Relaxed structures: ZrTiSe3Te

In ZrTiSe3Te, one Te atom in 4 (next to 2 Ti and 1 Zr) was replaced by As or Sb. All runs used one cell of 24 atoms, in which the atoms and the lattice relaxed.

ZrTiSe3Te (Pm), relaxed in HSE06+D3(BJ):
{"group": "Pm", "cell": {"a": 6.318, "b": 3.642, "c": 12.015, "beta": 90.11}, "sites": [["Se", "1a", 0.3186, 0, 0.1419], ["Se", "1a", 0.3216, 0, 0.6247], ["Se", "1a", 0.6799, 0, 0.3648], ["Se", "1b", 0.1534, 0.5, 0.3696], ["Se", "1b", 0.8459, 0.5, 0.6201], ["Se", "1b", 0.8491, 0.5, 0.1348], ["Te", "1a", 0.6751, 0, 0.8599], ["Te", "1b", 0.1588, 0.5, 0.8633], ["Ti", "1a", 0.9991, 0, 0.4951], ["Ti", "1a", 0.9995, 0, 0.0133], ["Zr", "1b", 0.4993, 0.5, 0.4944], ["Zr", "1b", 0.4996, 0.5, 0.0181]]}

As substituting for Te (next to 2 Ti and 1 Zr) in ZrTiSe3Te (Pm), 1 in 4, relaxed in r2SCAN+D3(BJ):
24
Lattice="0 -7.3872 0 -6.402 -3.6936 -0.0031 0.0413 3.6936 -12.4221" pbc="T T T"
Ti -6.323 -3.612 -12.294
Zr -3.197 -1.847 -12.255
Ti -6.323 -0.082 -12.294
Zr -3.172 -5.54 -12.222
Se -0.946 -1.847 -10.863
Se -0.969 1.847 -10.787
Se -4.307 -3.701 -10.729
Se -4.307 0.008 -10.729
Se -5.393 -5.54 -7.781
Se -2.032 -3.686 -7.82
Se -5.383 -1.847 -7.769
Se -2.032 -0.008 -7.82
Ti -6.379 -7.386 -6.268
Zr -3.183 -5.54 -6.283
Ti -6.379 -3.694 -6.268
Zr -3.18 -1.847 -6.255
Se -0.972 -5.54 -4.774
Se -0.958 -1.847 -4.755
Se -4.328 -7.377 -4.708
Se -4.328 -3.704 -4.708
Te -5.393 -9.234 -1.676
Te -2.072 -7.396 -1.73
Te -2.072 -3.685 -1.73
As -5.422 -5.54 -1.433

As substituting for Te (next to 2 Ti and 1 Zr) in ZrTiSe3Te (Pm), 1 in 4, relaxed in rVV10:
24
Lattice="0 -7.4739 0 -6.4782 -3.737 -0.0028 0.0424 3.737 -12.4645" pbc="T T T"
Zr -3.209 -5.605 -12.262
Ti -6.395 -3.649 -12.337
Zr -3.228 -1.868 -12.294
Ti -6.395 -0.088 -12.337
Se -0.957 -1.868 -10.882
Se -0.98 1.868 -10.803
Se -4.357 -3.744 -10.744
Se -4.357 0.007 -10.744
Se -2.058 -3.728 -7.87
Se -2.058 -0.009 -7.87
Se -5.455 -5.605 -7.83
Se -5.444 -1.868 -7.816
Ti -6.455 -7.474 -6.287
Zr -3.224 -5.605 -6.307
Ti -6.455 -3.736 -6.287
Zr -3.217 -1.868 -6.274
Se -0.985 -5.605 -4.768
Se -4.376 -7.462 -4.696
Se -4.376 -3.749 -4.696
Se -0.969 -1.868 -4.746
Te -2.103 -7.481 -1.759
Te -2.103 -3.73 -1.759
Te -5.455 -9.342 -1.703
As -5.486 -5.605 -1.471

As substituting for Te (next to 2 Ti and 1 Zr) in ZrTiSe3Te (Pm), 1 in 4, relaxed in HSE06+D3(BJ):
24
Lattice="0 -7.2417 0 -6.2791 -3.6209 -0.0041 0.0384 3.6209 -11.9102" pbc="T T T"
Ti -6.207 -3.545 -11.806
Zr -3.142 -1.81 -11.771
Ti -6.207 -0.076 -11.806
Zr -3.114 -5.431 -11.731
Se -0.925 -1.81 -10.36
Se -0.942 1.81 -10.284
Se -4.233 -3.626 -10.223
Se -4.233 0.005 -10.223
Se -1.989 -3.609 -7.56
Se -1.989 -0.011 -7.56
Se -5.294 -5.431 -7.521
Se -5.28 -1.81 -7.504
Ti -6.258 -7.24 -6.003
Zr -3.123 -5.431 -6.015
Ti -6.258 -3.623 -6.003
Zr -3.119 -1.81 -5.976
Se -0.951 -5.431 -4.501
Se -0.928 -1.81 -4.473
Se -4.251 -7.226 -4.422
Se -4.251 -3.636 -4.422
Te -5.289 -9.052 -1.68
Te -2.031 -7.251 -1.738
Te -2.031 -3.612 -1.738
As -5.32 -5.431 -1.482

Sb substituting for Te (next to 2 Ti and 1 Zr) in ZrTiSe3Te (Pm), 1 in 4, relaxed in r2SCAN+D3(BJ):
24
Lattice="0 -7.3892 0 -6.3966 -3.6946 -0.0075 0.0331 3.6946 -12.5876" pbc="T T T"
Ti -6.359 -7.391 -12.38
Zr -3.173 -5.542 -12.356
Ti -6.359 -3.693 -12.38
Zr -3.165 -1.847 -12.361
Se -4.317 -3.692 -10.872
Se -0.962 -1.847 -10.938
Se -4.317 -0.003 -10.872
Se -0.952 1.847 -10.943
Se -5.389 -5.542 -7.876
Se -2.034 -3.692 -7.926
Se -5.387 -1.847 -7.878
Se -2.034 -0.002 -7.926
Ti -6.374 -7.388 -6.366
Zr -3.175 -5.542 -6.38
Ti -6.374 -3.696 -6.366
Zr -3.183 -1.847 -6.363
Se -0.976 -5.542 -4.86
Se -0.969 -1.847 -4.859
Se -4.325 -7.384 -4.81
Se -4.325 -3.699 -4.81
Sb -5.422 -5.542 -1.752
Te -5.377 -9.237 -1.656
Te -2.07 -7.399 -1.702
Te -2.07 -3.685 -1.702

Sb substituting for Te (next to 2 Ti and 1 Zr) in ZrTiSe3Te (Pm), 1 in 4, relaxed in rVV10:
24
Lattice="0 -7.4644 0 -6.4698 -3.7322 -0.0048 0.0388 3.7322 -12.6404" pbc="T T T"
Zr -3.205 -5.598 -12.404
Ti 0.039 -3.729 -12.42
Zr -3.196 -1.866 -12.408
Ti 0.039 -0.003 -12.42
Se -0.968 -1.866 -10.954
Se -0.956 1.866 -10.968
Se -4.362 -3.729 -10.891
Se -4.362 -0.003 -10.891
Se -2.058 -3.729 -7.984
Se -2.058 -0.003 -7.984
Se -5.447 -5.598 -7.93
Se -5.442 -1.866 -7.933
Ti -6.443 -7.463 -6.39
Zr -3.207 -5.598 -6.408
Ti -6.443 -3.734 -6.39
Zr -3.216 -1.866 -6.388
Se -0.988 -5.598 -4.857
Se -0.979 -1.866 -4.855
Se -4.369 -7.459 -4.802
Se -4.369 -3.738 -4.802
Sb -5.475 -5.598 -1.795
Te -5.436 -9.33 -1.687
Te -2.097 -7.472 -1.732
Te -2.097 -3.725 -1.732

Sb substituting for Te (next to 2 Ti and 1 Zr) in ZrTiSe3Te (Pm), 1 in 4, relaxed in HSE06+D3(BJ):
24
Lattice="0 -7.2568 0 -6.2553 -3.6284 -0.0148 0.0173 3.6284 -12.058" pbc="T T T"
Ti -6.229 -7.253 -11.89
Zr -3.112 -5.443 -11.857
Ti -6.229 -3.632 -11.89
Zr -3.11 -1.814 -11.866
Se -4.24 -3.625 -10.354
Se -0.952 -1.814 -10.419
Se -4.24 -0.004 -10.354
Se -0.937 1.814 -10.424
Se -1.996 -3.624 -7.658
Se -1.996 -0.004 -7.658
Se -5.283 -5.443 -7.609
Se -5.279 -1.814 -7.609
Ti -6.245 -7.256 -6.096
Zr -3.115 -5.443 -6.102
Ti -6.245 -3.629 -6.096
Zr -3.121 -1.814 -6.077
Se -0.959 -5.443 -4.572
Se -0.948 -1.814 -4.57
Se -4.244 -7.248 -4.516
Se -4.244 -3.637 -4.516
Sb -5.301 -5.443 -1.77
Te -5.259 -9.071 -1.669
Te -2.025 -7.266 -1.725
Te -2.025 -3.619 -1.725
